KSrHgBi (F-43m)

KSrHgBi was modelled from KSrHgSb (F-43m) by replacing Sb by Bi.

Method
We optimised the atoms and lattice with plane-wave r2SCAN in VASP, keeping the symmetry. For comparison we relaxed it with PBEsol (VASP), the machine-learned potential PET-MAD-S 1.6 and r2SCAN+D3(BJ) (GPAW).

Computing times, on virtual CPUs of a shared Intel Xeon server
Method | k-points | One run
r2SCAN (VASP) | 6×6×6 | not given
PBEsol (VASP) | 6×6×6 | not given
r2SCAN+D3(BJ) (GPAW) | 6×6×6 | 2.3 min on 2 CPUs
DD-PBE0 (VASP) | 3×3×3 | not given
HSE06 (VASP) | 3×3×3 | not given
PET-MAD-S 1.6 | n/a | under 1 s on 1 CPU
One run is the wall time to compute the 4-atom cell from scratch, at fixed geometry with those k-points, plus any analysis of its bands, orbitals and charges, which differs between methods. One run of DD-PBE0 (VASP) leaves out the run for its permittivity.

Spin-orbit coupling is left out of the properties listed below, though the crystal holds Bi and Hg.

Properties
Property | r2SCAN | PBEsol | PET-MAD-S 1.6 | r2SCAN+D3(BJ)
Band gap (eV) | 1.06 | 0.73 | n/a | 1.03
Formation energy (eV/atom) | −0.711 | −0.594 | −0.698 | n/a
Volume per atom (Å³) | 34.42 | 32.97 | 34.98 | 33.46
Bulk modulus (GPa) | n/a | 26 | 24 | n/a
Harmonic-mean electron mass (m_e) | 0.218 | 0.196 | n/a | n/a
Harmonic-mean hole mass (m_e) | 0.36 | 0.42 | n/a | n/a
Shear modulus (GPa) | n/a | 18 | 15 | n/a

In r2SCAN the gap is nearly direct; the valence edge is mainly Bi p and Hg s. All-electron LDA in the program FLEUR disagrees on the harmonic-mean hole mass, giving 0.61 m_e.

Stability
At 0 K, r2SCAN finds no imaginary vibration at the zone centre.

Structure
{"space_group": "F-43m (No. 216)", "abc_angstrom": [8.196, 8.196, 8.196], "angles": [90, 90, 90], "sites": [["K", "4a", 0, 0, 0], ["Sr", "4b", 0, 0, 0.5], ["Bi", "4d", 0.25, 0.25, 0.75], ["Hg", "4c", 0.25, 0.25, 0.25]]}